Tetragonal MnFe2PdPt2 from first principles

MnFe2PdPt2 was built from MnFe2PdNi2 (P4mm; itself made from NiFe by substitution) by replacing Ni by Pt.

How was it computed?
We optimised the atoms and lattice with plane-wave r2SCAN in our DFT code, keeping the symmetry. For comparison we relaxed it with the hybrid HSEsol (our DFT code) and PBEsol (our DFT code).

Computing times, on virtual CPUs of a shared AMD EPYC server
Method | k-points | One run
r2SCAN (our DFT code) | 15×15×4 | 3.2 min on 1 CPU
PBEsol (our DFT code) | 15×15×4 | 1.9 min on 1 CPU
r2SCAN-L (VASP) | 15×15×4 | not given
r2SCAN (our DFT code, second run) | 15×15×4 | 89 s on 1 CPU
HSEsol (our DFT code) | 12×12×3 | 75 s on 8 CPUs
HSE06 (our DFT code) | 12×12×3 | 3 min on 12 CPUs
PBEsol+DMFT (w2dynamics) | 18×18×4 | not given
One run is the wall time to compute the 6-atom cell from scratch, at fixed geometry with those k-points, plus any analysis of its bands, orbitals and charges, which differs between methods. DMFT's k-points and times are for primitive cells, which can have fewer atoms, and one run covers its bands and all the iterations of its loop.

r2SCAN tends to overstate a metal's moments. The formation energy's elemental references include antiferromagnetic fcc Mn. HSEsol tends to make a metal's bands too wide and its moments too large, so a GGA is often nearer to measurement. HSEsol is HSE06's screened hybrid on PBEsol in place of PBE. The density of states is a broadened average over interpolated bands, and can be 20% or more from the value at the Fermi level itself. Bulk MnFe2PdPt2 was computed with parallel spins. At its relaxed geometry under PBEsol, the lower of two antiparallel starts ends about 90 meV per magnetic atom lower, so the moment, gap and stability given are not the ground state's.

Where are the atoms?
The crystal is tetragonal, P4mm (No. 99), with a = 2.786 Å, c = 10.986 Å. Its sites are Mn 1a (0, 0, 0.3330); Fe 1a (0, 0, 0.9987), 1a (0, 0, 0.6683); Pt 1b (1/2, 1/2, 0.1629), 1b (1/2, 1/2, 0.8327); Pd 1b (1/2, 1/2, 0.5044).

What is known of its stability?
At 0 K, PBEsol finds no imaginary vibration at the zone centre.

What does the calculation predict?
Property | Method and value
Formation energy (eV/atom) | r2SCAN gives −0.361, PBEsol gives −0.141
Spin moment per atom (μB) | r2SCAN gives 1.94, HSEsol gives 2.02, PBEsol gives 1.78
Volume per atom (Å³) | r2SCAN gives 14.21, HSEsol gives 14.14, PBEsol gives 13.66
Bulk modulus (GPa) | r2SCAN gives 189, PBEsol gives 204
Density of states at E_F (states/eV per atom) | r2SCAN gives 0.58, HSEsol gives 0.34, PBEsol gives 0.68
Shear modulus (GPa) | r2SCAN gives 79, PBEsol gives 92

It has no band gap in r2SCAN. It has none in HSEsol either. Dynamical mean-field theory (PBEsol+DMFT in w2dynamics; U = 6.6 eV and J = 0.82 eV on Fe d; U = 6 eV and J = 0.76 eV on Mn d; U = 5.1 eV and J = 0.7 eV on Pd d) describes the paramagnet at 600 K. Such results depend on U and J. The paramagnet is a bad metal, in which d electrons of Mn and Fe scatter too strongly to form quasiparticles, so it has no mass enhancement. It has unscreened d moments of up to 3.9 μB.